Computed properties of MoReS4 (Pm)

The starting structure is that of MoS2 (R3m), with 1/2 of the Mo replaced by Re in one ordered arrangement.

Structure relaxed by PBE+D3(BJ) in a DFT program. Relaxed separately: r2SCAN+D3(BJ)-ATM.

Computing times, on virtual CPUs of a shared Intel Xeon (Granite Rapids) server
Method | k-points | One run
PBE+D3(BJ) | 7×11×6 | 1.8 min on 1 CPU
r2SCAN+D3(BJ)-ATM | 7×11×6 | 1.9 min on 1 CPU
One run is the wall time to compute the 6-atom cell from scratch, at fixed geometry with those k-points, plus any analysis of its bands, orbitals and charges, which differs between methods.

The density of states is a broadened average over interpolated bands, and can be 20% or more from the value at the Fermi level itself. The formation energy's elemental references include the S8 molecule.

The crystal is monoclinic (Pm). Its primitive cell in POSCAR format:
MoReS4
1.0
5.4594 0 0.0048
0 3.113 0
-1.8147 0 6.0109
S Mo Re
4 1 1
Direct
0.5844 0 0.7482
0.7505 0 0.2529
0.0764 0.5 0.7283
0.2578 0.5 0.2731
0.0185 0 0.0015
0.4805 0.5 0

Property | PBE+D3(BJ) | r2SCAN+D3(BJ)-ATM
Formation energy (eV/atom) | −0.722 | −0.752
Volume per atom (Å³) | 17.03 | 17.97
Bulk modulus (GPa) | 56 | n/a
Density of states at E_F (states/eV per atom) | 0.46 | 0.50
Shear modulus (GPa) | 39 | n/a
Highest phonon at Γ (cm⁻¹) | 402 | n/a

It has no band gap in PBE+D3(BJ), and the states at the Fermi level are mainly Re d, S p and Mo d.

At 0 K, PBE+D3(BJ) finds no imaginary vibration at the zone centre.